Relaxed structures: MnInAl

The amount of Ge in MnInAl was varied, by putting it in place of one Al atom in cells of 24 and 12 atoms. In each cell the atoms and the lattice relaxed.

Ge substituting for Al in MnInAl (Fmmm), 12.5% Ge, spin-polarized, relaxed in PBEsol (VASP):
{"group": "Imm2", "cell": {"a": 8.39, "b": 11.005, "c": 9.164}, "sites": [["Al", "2a", 0, 0, 0.2409], ["Al", "2a", 0, 0, 0.7606], ["Al", "2b", 0, 0.5, 0.2399], ["Al", "4d", 0, 0.2475, 0.7402], ["Al", "4d", 0, 0.2486, 0.2595], ["Ge", "2b", 0, 0.5, 0.7573], ["In", "4c", 0.2248, 0, 0.5035], ["In", "4c", 0.2364, 0.5, 0.4963], ["In", "8e", 0.2309, 0.2503, 0.0003], ["Mn", "8e", 0.2457, 0.3779, 0.7502], ["Mn", "8e", 0.2499, 0.3734, 0.2501]]}

Ge substituting for Al in MnInAl (Fmmm), 25% Ge, spin-polarized, relaxed in PBEsol (VASP):
12
Lattice="2.8152 4.6546 0 3.9414 -2.3839 -4.1994 -3.9414 2.3839 -4.1994" pbc="T T T"
In -0.011 0.007 -6.628
Mn -1.266 2.37 -6.268
Mn 0.129 4.675 -6.268
In 1.412 2.325 -5.948
Al 1.825 -1.104 -4.199
Al 3.537 1.039 -4.199
Al -1.818 1.099 -4.199
Ge -0.695 3.599 -4.199
In 1.412 2.325 -2.451
Mn -1.266 2.37 -2.131
Mn 0.129 4.675 -2.131
In -0.011 0.007 -1.771
